Hf2SiN4 (I-42d)

This crystal was modelled from Ge2SiN4 (I-42d; itself made from Ge3N4 by substitution) by replacing Ge by Hf.

PBEsol: plane-wave DFT (VASP), gave the structure
HSE06@PBE: hybrid DFT (GPAW), at the PBEsol geometry
PET-MAD-S 1.6: machine-learned potential, relaxed for itself
GLLB-SC: DFT with a model potential (GPAW), at the PBEsol geometry

Computing times, on virtual CPUs of a shared server
Method | k-points | One run
PBEsol (VASP) | 6×6×6 | not given
GLLB-SC (GPAW) | 6×6×6 | 3.2 min on 6 CPUs
HSE06@PBE (GPAW) | 3×3×3 | 3.7 min on 4 CPUs
PET-MAD-S 1.6 | n/a | under 1 s on 1 CPU
One run is the wall time to compute the 14-atom cell from scratch, at fixed geometry with those k-points, plus any analysis of its bands, orbitals and charges, which differs between methods.

The HSE06@PBE k-mesh misses a band edge, which was reached by a step of 0.09 eV along the PBEsol bands. In PBEsol, the valence edge lies off the points of symmetry and was only roughly located, which at times puts the hole mass 10% or more off.

data_Hf2SiN4
_symmetry_space_group_name_H-M 'I-42d'
_symmetry_Int_Tables_number 122
_cell_length_a 7.195
_cell_length_b 7.195
_cell_length_c 6.542
_cell_angle_alpha 90
_cell_angle_beta 90
_cell_angle_gamma 90
loop_
_atom_site_label
_atom_site_fract_x
_atom_site_fract_y
_atom_site_fract_z
N1 0.2888 0.038 0.1247
Si1 0 0 0.5
Hf1 0.25 0.2919 0.375

Hf has 6 N at 2.06 to 2.47 Å; Si has 4 N at 1.75 Å.

At 0 K, PET-MAD-S 1.6 finds no imaginary vibration at the zone centre.

Property | Method and value
Band gap (eV) | PBEsol gives 1.45, HSE06@PBE gives 2.73, GLLB-SC gives 3.37
Formation energy (eV/atom) | PBEsol gives −1.541, PET-MAD-S 1.6 gives −1.635
Volume per atom (Å³) | PBEsol gives 12.09, PET-MAD-S 1.6 gives 12.18
Bulk modulus (GPa) | PET-MAD-S 1.6 gives 195
Harmonic-mean electron mass (m_e) | PBEsol gives 0.502
Harmonic-mean hole mass (m_e) | PBEsol gives 0.98

In PBEsol the gap is indirect; the valence edge is mainly N p; the conduction edge is mainly Hf d.